Relaxed structures: Sn3Ge6Si

In Sn3Ge6Si, every Ge atom was replaced by C or Pb. Each began in the structure of Sn3Ge6Si, and the atoms and the lattice relaxed within its symmetry.

Sn3Ge6Si (R3m), relaxed in r2SCAN (our DFT code):
{"group": "R3m", "cell": {"a": 4.192, "c": 51.403}, "sites": [["Ge", "3a", 0, 0, 0.3456], ["Ge", "3a", 0, 0, 0.5556], ["Ge", "3a", 0, 0, 0.6034], ["Ge", "3a", 0, 0, 0.7491], ["Ge", "3a", 0, 0, 0.7967], ["Ge", "3a", 0, 0, 0.9515], ["Si", "3a", 0, 0, 0.9984], ["Sn", "3a", 0, 0, 0.1487], ["Sn", "3a", 0, 0, 0.2038], ["Sn", "3a", 0, 0, 0.3973]]}

Sn3Ge6Si (R3m), relaxed in PBEsol (our DFT code):
{"group": "R3m", "cell": {"a": 4.183, "c": 51.352}, "sites": [["Ge", "3a", 0, 0, 0.3454], ["Ge", "3a", 0, 0, 0.5557], ["Ge", "3a", 0, 0, 0.6035], ["Ge", "3a", 0, 0, 0.7491], ["Ge", "3a", 0, 0, 0.7967], ["Ge", "3a", 0, 0, 0.9515], ["Si", "3a", 0, 0, 0.9984], ["Sn", "3a", 0, 0, 0.1488], ["Sn", "3a", 0, 0, 0.2037], ["Sn", "3a", 0, 0, 0.3971]]}

Sn3Ge6Si (R3m), relaxed in vdW-DF2 (VASP):
{"group": "R3m", "cell": {"a": 4.382, "c": 53.967}, "sites": [["Ge", "3a", 0, 0, 0.0482], ["Ge", "3a", 0, 0, 0.2034], ["Ge", "3a", 0, 0, 0.2509], ["Ge", "3a", 0, 0, 0.3965], ["Ge", "3a", 0, 0, 0.4443], ["Ge", "3a", 0, 0, 0.6546], ["Si", "3a", 0, 0, 0.0019], ["Sn", "3a", 0, 0, 0.603], ["Sn", "3a", 0, 0, 0.7962], ["Sn", "3a", 0, 0, 0.8511]]}

Sn3Ge6Si (R3m), relaxed in r2SCAN+rVV10 (our DFT code):
{"group": "R3m", "cell": {"a": 4.175, "c": 51.212}, "sites": [["Ge", "3a", 0, 0, 0.3455], ["Ge", "3a", 0, 0, 0.5556], ["Ge", "3a", 0, 0, 0.6034], ["Ge", "3a", 0, 0, 0.7491], ["Ge", "3a", 0, 0, 0.7967], ["Ge", "3a", 0, 0, 0.9515], ["Si", "3a", 0, 0, 0.9984], ["Sn", "3a", 0, 0, 0.1487], ["Sn", "3a", 0, 0, 0.2037], ["Sn", "3a", 0, 0, 0.3973]]}

Sn3Ge6Si (R3m), relaxed in HSE06 (our DFT code):
{"group": "R3m", "cell": {"a": 4.193, "c": 51.413}, "sites": [["Ge", "3a", 0, 0, 0.3456], ["Ge", "3a", 0, 0, 0.5555], ["Ge", "3a", 0, 0, 0.6033], ["Ge", "3a", 0, 0, 0.7491], ["Ge", "3a", 0, 0, 0.7968], ["Ge", "3a", 0, 0, 0.9515], ["Si", "3a", 0, 0, 0.9984], ["Sn", "3a", 0, 0, 0.1487], ["Sn", "3a", 0, 0, 0.2037], ["Sn", "3a", 0, 0, 0.3973]]}

Sn3Ge6Si (R3m), relaxed in HISS (our DFT code):
{"group": "R3m", "cell": {"a": 4.161, "c": 51.066}, "sites": [["Ge", "3a", 0, 0, 0.0485], ["Ge", "3a", 0, 0, 0.2031], ["Ge", "3a", 0, 0, 0.2508], ["Ge", "3a", 0, 0, 0.3968], ["Ge", "3a", 0, 0, 0.4447], ["Ge", "3a", 0, 0, 0.6542], ["Si", "3a", 0, 0, 0.0016], ["Sn", "3a", 0, 0, 0.6025], ["Sn", "3a", 0, 0, 0.7964], ["Sn", "3a", 0, 0, 0.8514]]}

Sn3Ge6Si (R3m), relaxed in rev-vdW-DF2 (CP2K):
{"group": "R3m", "cell": {"a": 4.256, "c": 52.258}, "sites": [["Ge", "3a", 0, 0, 0.3453], ["Ge", "3a", 0, 0, 0.5557], ["Ge", "3a", 0, 0, 0.6036], ["Ge", "3a", 0, 0, 0.7491], ["Ge", "3a", 0, 0, 0.7967], ["Ge", "3a", 0, 0, 0.9517], ["Si", "3a", 0, 0, 0.9983], ["Sn", "3a", 0, 0, 0.1488], ["Sn", "3a", 0, 0, 0.2039], ["Sn", "3a", 0, 0, 0.3971]]}

Sn3C6Si (R3m), unstable to distortion according to a learned potential, relaxed in r2SCAN (our DFT code):
{"group": "R3m", "cell": {"a": 3.329, "c": 41.097}, "sites": [["C", "3a", 0, 0, 0.3422], ["C", "3a", 0, 0, 0.5675], ["C", "3a", 0, 0, 0.6035], ["C", "3a", 0, 0, 0.751], ["C", "3a", 0, 0, 0.7881], ["C", "3a", 0, 0, 0.95], ["Si", "3a", 0, 0, 0.9951], ["Sn", "3a", 0, 0, 0.144], ["Sn", "3a", 0, 0, 0.2129], ["Sn", "3a", 0, 0, 0.3956]]}

Sn3C6Si (R3m), unstable to distortion according to a learned potential, relaxed in PBEsol (our DFT code):
{"group": "R3m", "cell": {"a": 3.302, "c": 41.13}, "sites": [["C", "3a", 0, 0, 0.3421], ["C", "3a", 0, 0, 0.5678], ["C", "3a", 0, 0, 0.6036], ["C", "3a", 0, 0, 0.7513], ["C", "3a", 0, 0, 0.7878], ["C", "3a", 0, 0, 0.95], ["Si", "3a", 0, 0, 0.9951], ["Sn", "3a", 0, 0, 0.1444], ["Sn", "3a", 0, 0, 0.2126], ["Sn", "3a", 0, 0, 0.3953]]}

Sn3C6Si (R3m), unstable to distortion according to a learned potential, relaxed in vdW-DF2 (VASP):
{"group": "R3m", "cell": {"a": 3.436, "c": 42.139}, "sites": [["C", "3a", 0, 0, 0.0497], ["C", "3a", 0, 0, 0.2125], ["C", "3a", 0, 0, 0.2488], ["C", "3a", 0, 0, 0.3967], ["C", "3a", 0, 0, 0.4317], ["C", "3a", 0, 0, 0.6583], ["Si", "3a", 0, 0, 0.0053], ["Sn", "3a", 0, 0, 0.6044], ["Sn", "3a", 0, 0, 0.7862], ["Sn", "3a", 0, 0, 0.8565]]}

Sn3C6Si (R3m), unstable to distortion according to a learned potential, relaxed in r2SCAN+rVV10 (our DFT code):
{"group": "R3m", "cell": {"a": 3.319, "c": 41.041}, "sites": [["C", "3a", 0, 0, 0.3422], ["C", "3a", 0, 0, 0.5675], ["C", "3a", 0, 0, 0.6035], ["C", "3a", 0, 0, 0.7511], ["C", "3a", 0, 0, 0.7881], ["C", "3a", 0, 0, 0.95], ["Si", "3a", 0, 0, 0.9952], ["Sn", "3a", 0, 0, 0.1441], ["Sn", "3a", 0, 0, 0.2128], ["Sn", "3a", 0, 0, 0.3956]]}

Sn3C6Si (R3m), unstable to distortion according to a learned potential, relaxed in HSE06 (our DFT code):
{"group": "R3m", "cell": {"a": 3.309, "c": 40.944}, "sites": [["C", "3a", 0, 0, 0.05], ["C", "3a", 0, 0, 0.2117], ["C", "3a", 0, 0, 0.249], ["C", "3a", 0, 0, 0.3966], ["C", "3a", 0, 0, 0.4327], ["C", "3a", 0, 0, 0.6576], ["Si", "3a", 0, 0, 0.0046], ["Sn", "3a", 0, 0, 0.6041], ["Sn", "3a", 0, 0, 0.7874], ["Sn", "3a", 0, 0, 0.8563]]}

Sn3Pb6Si (R3m), relaxed in r2SCAN (our DFT code):
{"group": "R3m", "cell": {"a": 4.722, "c": 58.429}, "sites": [["Pb", "3a", 0, 0, 0.3473], ["Pb", "3a", 0, 0, 0.5501], ["Pb", "3a", 0, 0, 0.6013], ["Pb", "3a", 0, 0, 0.7483], ["Pb", "3a", 0, 0, 0.7998], ["Pb", "3a", 0, 0, 0.9549], ["Si", "3a", 0, 0, 0.0007], ["Sn", "3a", 0, 0, 0.1506], ["Sn", "3a", 0, 0, 0.1992], ["Sn", "3a", 0, 0, 0.3978]]}

Sn3Pb6Si (R3m), relaxed in PBEsol (our DFT code):
{"group": "R3m", "cell": {"a": 4.699, "c": 58.09}, "sites": [["Pb", "3a", 0, 0, 0.045], ["Pb", "3a", 0, 0, 0.2003], ["Pb", "3a", 0, 0, 0.2517], ["Pb", "3a", 0, 0, 0.3987], ["Pb", "3a", 0, 0, 0.4499], ["Pb", "3a", 0, 0, 0.6528], ["Si", "3a", 0, 0, 0.9991], ["Sn", "3a", 0, 0, 0.6023], ["Sn", "3a", 0, 0, 0.8008], ["Sn", "3a", 0, 0, 0.8495]]}

Sn3Pb6Si (R3m), relaxed in vdW-DF2 (VASP):
{"group": "R3m", "cell": {"a": 4.964, "c": 61.063}, "sites": [["Pb", "3a", 0, 0, 0.3468], ["Pb", "3a", 0, 0, 0.5501], ["Pb", "3a", 0, 0, 0.6016], ["Pb", "3a", 0, 0, 0.748], ["Pb", "3a", 0, 0, 0.7998], ["Pb", "3a", 0, 0, 0.9553], ["Si", "3a", 0, 0, 0.001], ["Sn", "3a", 0, 0, 0.1506], ["Sn", "3a", 0, 0, 0.1993], ["Sn", "3a", 0, 0, 0.3976]]}

Sn3Pb6Si (R3m), relaxed in r2SCAN+rVV10 (our DFT code):
{"group": "R3m", "cell": {"a": 4.691, "c": 58.08}, "sites": [["Pb", "3a", 0, 0, 0.3473], ["Pb", "3a", 0, 0, 0.5502], ["Pb", "3a", 0, 0, 0.6013], ["Pb", "3a", 0, 0, 0.7483], ["Pb", "3a", 0, 0, 0.7997], ["Pb", "3a", 0, 0, 0.9549], ["Si", "3a", 0, 0, 0.0008], ["Sn", "3a", 0, 0, 0.1506], ["Sn", "3a", 0, 0, 0.1992], ["Sn", "3a", 0, 0, 0.3977]]}

Sn3Pb6Si (R3m), relaxed in HSE06 (our DFT code):
{"group": "R3m", "cell": {"a": 4.711, "c": 58.275}, "sites": [["Pb", "3a", 0, 0, 0.3474], ["Pb", "3a", 0, 0, 0.5501], ["Pb", "3a", 0, 0, 0.6013], ["Pb", "3a", 0, 0, 0.7484], ["Pb", "3a", 0, 0, 0.7998], ["Pb", "3a", 0, 0, 0.9548], ["Si", "3a", 0, 0, 0.0007], ["Sn", "3a", 0, 0, 0.1505], ["Sn", "3a", 0, 0, 0.1993], ["Sn", "3a", 0, 0, 0.3978]]}

Sn3Pb6Si (R3m), relaxed in HISS (our DFT code):
{"group": "R3m", "cell": {"a": 4.674, "c": 57.725}, "sites": [["Pb", "3a", 0, 0, 0.3474], ["Pb", "3a", 0, 0, 0.5502], ["Pb", "3a", 0, 0, 0.6014], ["Pb", "3a", 0, 0, 0.7484], ["Pb", "3a", 0, 0, 0.7998], ["Pb", "3a", 0, 0, 0.9545], ["Si", "3a", 0, 0, 0.0006], ["Sn", "3a", 0, 0, 0.1505], ["Sn", "3a", 0, 0, 0.1994], ["Sn", "3a", 0, 0, 0.3979]]}

Sn3Pb6Si (R3m), relaxed in rev-vdW-DF2 (CP2K):
{"group": "R3m", "cell": {"a": 4.809, "c": 59.383}, "sites": [["Pb", "3a", 0, 0, 0.3472], ["Pb", "3a", 0, 0, 0.55], ["Pb", "3a", 0, 0, 0.6014], ["Pb", "3a", 0, 0, 0.7482], ["Pb", "3a", 0, 0, 0.7998], ["Pb", "3a", 0, 0, 0.9549], ["Si", "3a", 0, 0, 0.0009], ["Sn", "3a", 0, 0, 0.1506], ["Sn", "3a", 0, 0, 0.1992], ["Sn", "3a", 0, 0, 0.3977]]}
